HfTiTe4 (I-4m2)

HfTiTe4 was derived from HfTiS4 (Pmn21; itself made from TiO2 by substitution) by replacing S by Te.

r2SCAN: meta-GGA DFT (our DFT code), gave the structure
HSE06: hybrid DFT (our DFT code), at the r2SCAN geometry
PBEsol: plane-wave DFT (our DFT code), relaxed for itself
MACE-MPA-0: machine-learned potential, relaxed for itself

Computing times, on virtual CPUs of a shared AMD EPYC server
Method | k-points | One run
r2SCAN (our DFT code) | 6×6×3 | 89 s on 2 CPUs
r2SCAN (GPAW) | 6×6×3 | not given
PBEsol (our DFT code) | 6×6×3 | 71 s on 1 CPU
SCAN+rVV10 (VASP) | 6×6×3 | not given
TPSS (VASP) | 6×6×3 | not given
HSE06 (our DFT code) | 6×6×3 | 98 s on 12 CPUs
MACE-MPA-0 | n/a | under 1 s on 1 CPU
PBEsol+DMFT (w2dynamics) | 6×6×6 | not given
One run is the wall time to compute the 12-atom cell from scratch, at fixed geometry with those k-points, plus any analysis of its bands, orbitals and charges, which differs between methods. DMFT's k-points and times are for primitive cells, which can have fewer atoms, and one run covers its bands and all the iterations of its loop.

A machine-learned potential finds that this structure, once disturbed, distorts and gains at least 20 meV per atom. HSE06 tends to make a metal's bands too wide and its moments too large, so a GGA is often nearer to measurement. The density of states is a broadened average over interpolated bands, and can be 20% or more from the value at the Fermi level itself.

Tetragonal, I-4m2 (No. 119), with a = 5.641 Å, c = 11.554 Å
Te 4e (0, 0, 0.2608), 4f (0, 1/2, 0.0039)
Ti 2b (0, 0, 1/2)
Hf 2c (0, 1/2, 1/4)

Formation energy (eV/atom): r2SCAN gives −0.683, PBEsol gives −0.544, MACE-MPA-0 gives −0.589
Volume per atom (Å³): r2SCAN gives 30.64, PBEsol gives 27.93, MACE-MPA-0 gives 29.37
Bulk modulus (GPa): PBEsol gives 37
Density of states within 0.4 eV of E_F (states/eV per atom): r2SCAN gives 0.52, HSE06 gives 0.26, PBEsol gives 0.61
Shear modulus (GPa): PBEsol gives 27
Debye temperature from elasticity (K): PBEsol gives 207

It has no band gap in r2SCAN, and the states at the Fermi level are mainly Ti d and Te p. It has none in HSE06 either. Dynamical mean-field theory (PBEsol+DMFT in w2dynamics; U = 3.7 eV and J = 0.57 eV on Ti d; a static U of 2 eV on Te p) describes the paramagnet at 600 K. Such results depend on U and J, and some true Mott insulators stay metals. The paramagnet is a Fermi liquid. It has a mass enhancement of 1.1 and no large unscreened d moment.

At 0 K, PBEsol finds no imaginary vibration at the zone centre, though MACE-MPA-0 finds a vibration that is very soft or unstable.